Relaxed structures: SiS2

Hydrostatic pressure was applied to SiS2. The atoms and the lattice relaxed at each pressure.

SiS2 (P3221), relaxed in r2SCAN-L (VASP):
{"group": "P3_221", "cell": {"a": 5.718, "c": 6.783}, "sites": [["S", "6c", 0.0544, 0.6865, 0.5937], ["Si", "3a", 0, 0.4542, "1/3"]]}

SiS2 (P3221), relaxed in r2SCAN+D3(BJ)-ATM (our DFT code):
{"group": "P3_221", "cell": {"a": 5.706, "c": 6.775}, "sites": [["S", "6c", 0.053, 0.6863, 0.5936], ["Si", "3a", 0, 0.4535, "1/3"]]}

SiS2 (P3221), relaxed in HSE06 (our DFT code):
{"group": "P3_221", "cell": {"a": 5.769, "c": 6.797}, "sites": [["S", "6c", 0.0605, 0.6887, 0.5932], ["Si", "3a", 0, 0.4569, "1/3"]]}

SiS2 (P3221), relaxed in HISS (our DFT code):
{"group": "P3_221", "cell": {"a": 5.726, "c": 6.754}, "sites": [["S", "6c", 0.0593, 0.6882, 0.5929], ["Si", "3a", 0, 0.4559, "1/3"]]}

SiS2 (P3221), at 1.5 GPa, relaxed in r2SCAN (our DFT code):
{"group": "P3_221", "cell": {"a": 5.671, "c": 6.753}, "sites": [["S", "6c", 0.0498, 0.685, 0.5942], ["Si", "3a", 0, 0.4524, "1/3"]]}

SiS2 (P3221), at 1.5 GPa, relaxed in PBEsol (VASP):
{"group": "P3_221", "cell": {"a": 5.589, "c": 6.704}, "sites": [["S", "6c", 0.0392, 0.6794, 0.5985], ["Si", "3a", 0, 0.4504, "1/3"]]}

SiS2 (P3221), at 1.5 GPa, relaxed in LDA (our DFT code):
{"group": "P3_221", "cell": {"a": 5.523, "c": 6.649}, "sites": [["S", "6c", 0.0345, 0.6777, 0.5994], ["Si", "3a", 0, 0.4491, "1/3"]]}

SiS2 (P3221), at 1.5 GPa, relaxed in r2SCAN-L (VASP):
{"group": "P3_221", "cell": {"a": 5.637, "c": 6.733}, "sites": [["S", "6c", 0.0467, 0.684, 0.5948], ["Si", "3a", 0, 0.4517, "1/3"]]}

SiS2 (P3221), at 1.5 GPa, relaxed in r2SCAN+D3(BJ)-ATM (our DFT code):
{"group": "P3_221", "cell": {"a": 5.627, "c": 6.726}, "sites": [["S", "6c", 0.0455, 0.6838, 0.5947], ["Si", "3a", 0, 0.451, "1/3"]]}

SiS2 (P3221), at 1.5 GPa, relaxed in HSE06 (our DFT code):
{"group": "P3_221", "cell": {"a": 5.678, "c": 6.745}, "sites": [["S", "6c", 0.0517, 0.6855, 0.5946], ["Si", "3a", 0, 0.4539, "1/3"]]}

SiS2 (P3221), at 1.5 GPa, relaxed in HISS (our DFT code):
{"group": "P3_221", "cell": {"a": 5.645, "c": 6.709}, "sites": [["S", "6c", 0.0515, 0.6855, 0.594], ["Si", "3a", 0, 0.4533, "1/3"]]}

SiS2 (P3221), at 3 GPa, relaxed in r2SCAN (our DFT code):
{"group": "P3_221", "cell": {"a": 5.599, "c": 6.708}, "sites": [["S", "6c", 0.0429, 0.6828, 0.5951], ["Si", "3a", 0, 0.4502, "1/3"]]}

SiS2 (P3221), at 3 GPa, relaxed in PBEsol (VASP):
{"group": "P3_221", "cell": {"a": 5.513, "c": 6.656}, "sites": [["S", "6c", 0.0314, 0.6774, 0.5993], ["Si", "3a", 0, 0.4481, "1/3"]]}

SiS2 (P3221), at 3 GPa, relaxed in LDA (our DFT code):
{"group": "P3_221", "cell": {"a": 5.455, "c": 6.605}, "sites": [["S", "6c", 0.0275, 0.6761, 0.6001], ["Si", "3a", 0, 0.4472, "1/3"]]}

SiS2 (P3221), at 3 GPa, relaxed in r2SCAN-L (VASP):
{"group": "P3_221", "cell": {"a": 5.566, "c": 6.687}, "sites": [["S", "6c", 0.0399, 0.6819, 0.5956], ["Si", "3a", 0, 0.4495, "1/3"]]}

SiS2 (P3221), at 3 GPa, relaxed in r2SCAN+D3(BJ)-ATM (our DFT code):
{"group": "P3_221", "cell": {"a": 5.56, "c": 6.682}, "sites": [["S", "6c", 0.039, 0.6818, 0.5955], ["Si", "3a", 0, 0.4489, "1/3"]]}

SiS2 (P3221), at 3 GPa, relaxed in HSE06 (our DFT code):
{"group": "P3_221", "cell": {"a": 5.601, "c": 6.699}, "sites": [["S", "6c", 0.0441, 0.6829, 0.5957], ["Si", "3a", 0, 0.4514, "1/3"]]}

SiS2 (P3221), at 3 GPa, relaxed in HISS (our DFT code):
{"group": "P3_221", "cell": {"a": 5.576, "c": 6.668}, "sites": [["S", "6c", 0.0447, 0.6833, 0.5949], ["Si", "3a", 0, 0.4511, "1/3"]]}

SiS2 (P3221), at 4.5 GPa, relaxed in r2SCAN (our DFT code):
{"group": "P3_221", "cell": {"a": 5.538, "c": 6.667}, "sites": [["S", "6c", 0.0368, 0.681, 0.5958], ["Si", "3a", 0, 0.4483, "1/3"]]}

SiS2 (P3221), at 4.5 GPa, relaxed in PBEsol (VASP):
{"group": "P3_221", "cell": {"a": 5.449, "c": 6.612}, "sites": [["S", "6c", 0.0249, 0.6757, 0.6], ["Si", "3a", 0, 0.4464, "1/3"]]}

SiS2 (P3221), at 4.5 GPa, relaxed in LDA (our DFT code):
{"group": "P3_221", "cell": {"a": 5.396, "c": 6.565}, "sites": [["S", "6c", 0.0215, 0.6746, 0.6007], ["Si", "3a", 0, 0.4456, "1/3"]]}

SiS2 (P3221), at 4.5 GPa, relaxed in r2SCAN-L (VASP):
{"group": "P3_221", "cell": {"a": 5.506, "c": 6.646}, "sites": [["S", "6c", 0.0341, 0.6801, 0.5963], ["Si", "3a", 0, 0.4476, "1/3"]]}

SiS2 (P3221), at 4.5 GPa, relaxed in r2SCAN+D3(BJ)-ATM (our DFT code):
{"group": "P3_221", "cell": {"a": 5.501, "c": 6.642}, "sites": [["S", "6c", 0.0333, 0.68, 0.5962], ["Si", "3a", 0, 0.4472, "1/3"]]}

SiS2 (P3221), at 4.5 GPa, relaxed in HSE06 (our DFT code):
{"group": "P3_221", "cell": {"a": 5.534, "c": 6.657}, "sites": [["S", "6c", 0.0375, 0.6807, 0.5966], ["Si", "3a", 0, 0.4493, "1/3"]]}

SiS2 (P3221), at 4.5 GPa, relaxed in HISS (our DFT code):
{"group": "P3_221", "cell": {"a": 5.515, "c": 6.631}, "sites": [["S", "6c", 0.0388, 0.6814, 0.5956], ["Si", "3a", 0, 0.4491, "1/3"]]}
